Relaxed structures: MgLa2Au3Ga4

One point defect at a time was put into MgLa2Au3Ga4: Ga vacancy (site 2 of 3); La vacancy. The perfect cell has 30 atoms. Its lattice was held, and the atoms relaxed.

A neutral Ga vacancy (site 2 of 3) in MgLa2Au3Ga4 (P-4m2), 30-atom cell, relaxed in r2SCAN:
{"group": "C222", "cell": {"a": 6.187, "b": 18.56, "c": 11.03}, "sites": [["Au", "2b", 0, 0.5, 0], ["Au", "4g", 0, 0.1646, 0], ["Au", "4k", 0.25, 0.25, 0.6348], ["Au", "8l", 0.2456, 0.0833, 0.3787], ["Ga", "2c", 0, 0.5, 0.5], ["Ga", "4h", 0, 0.1681, 0.5], ["Ga", "4h", 0, 0.328, 0.5], ["Ga", "4k", 0.25, 0.25, 0.8641], ["Ga", "8l", 0.2457, 0.0812, 0.1473], ["La", "4k", 0.25, 0.25, 0.2513], ["La", "8l", 0.2499, 0.0823, 0.7345], ["Mg", "2a", 0, 0, 0], ["Mg", "4g", 0, 0.3398, 0]]}

A neutral Ga vacancy (site 2 of 3) in MgLa2Au3Ga4 (P-4m2), 30-atom cell, relaxed in PBEsol:
{"group": "C222", "cell": {"a": 6.128, "b": 18.383, "c": 10.984}, "sites": [["Au", "2b", 0, 0.5, 0], ["Au", "4g", 0, 0.1651, 0], ["Au", "4k", 0.25, 0.25, 0.6339], ["Au", "8l", 0.2415, 0.0819, 0.3781], ["Ga", "2c", 0, 0.5, 0.5], ["Ga", "4h", 0, 0.168, 0.5], ["Ga", "4h", 0, 0.33, 0.5], ["Ga", "4k", 0.25, 0.25, 0.8622], ["Ga", "8l", 0.2455, 0.0816, 0.1476], ["La", "4k", 0.25, 0.25, 0.2546], ["La", "8l", 0.2482, 0.4175, 0.7342], ["Mg", "2a", 0, 0, 0], ["Mg", "4g", 0, 0.3387, 0]]}

A neutral La vacancy in MgLa2Au3Ga4 (P-4m2), 30-atom cell, relaxed in r2SCAN:
29
Lattice="-4.3747 4.3747 0 -8.7494 -4.3747 0 0 0 11.0298" pbc="T T T"
Mg -8.759 -4.303 0.042
Mg -8.74 -0.072 0.042
Au -6.562 2.187 0.01
Ga -10.937 0 1.598
Ga -6.542 -0.022 1.582
Ga -2.208 0.022 1.582
La -4.397 -2.197 2.834
La -4.352 2.197 2.834
Au -10.937 0 4.111
Au -6.55 0.02 4.108
Au -2.199 -0.02 4.108
Ga -8.76 -4.343 5.477
Ga -10.905 -2.2 5.487
Ga -6.594 -2.175 5.487
Ga -8.739 -0.032 5.477
Ga -4.375 0 5.536
Ga -6.562 2.187 5.537
Au -8.749 -2.187 6.933
Au -8.755 2.181 6.921
Au -4.369 2.194 6.921
La -10.937 0 8.179
La -6.558 -0.006 8.199
La -2.192 0.006 8.199
Ga -8.749 -2.187 9.451
Ga -8.719 2.148 9.464
Ga -4.406 2.227 9.464
Au -6.526 -2.19 11.003
Mg -4.375 0 11.01
Au -2.223 2.19 11.003

A neutral La vacancy in MgLa2Au3Ga4 (P-4m2), 30-atom cell, relaxed in PBEsol:
29
Lattice="-4.3329 4.3329 0 -8.6659 -4.3329 0 0 0 10.9843" pbc="T T T"
Mg -8.677 -4.281 0.033
Mg -8.654 -0.052 0.033
Au -6.499 2.166 0.018
Ga -10.832 0 1.597
Ga -6.475 -0.031 1.583
Ga -2.191 0.031 1.583
La -4.35 -2.173 2.839
La -4.316 2.173 2.839
Au -10.832 0 4.084
Au -6.493 0.016 4.084
Au -2.173 -0.016 4.084
Ga -8.672 -4.306 5.464
Ga -10.805 -2.175 5.471
Ga -6.526 -2.158 5.471
Ga -8.66 -0.027 5.464
Ga -4.333 0 5.509
Ga -6.499 2.166 5.51
Au -8.666 -2.166 6.92
Au -8.668 2.163 6.9
Au -4.331 2.17 6.9
La -10.832 0 8.132
La -6.495 -0.008 8.149
La -2.171 0.008 8.149
Ga -8.666 -2.166 9.415
Ga -8.629 2.134 9.411
Ga -4.37 2.199 9.411
Au -6.458 -2.174 10.956
Mg -4.333 0 10.963
Au -2.208 2.174 10.956
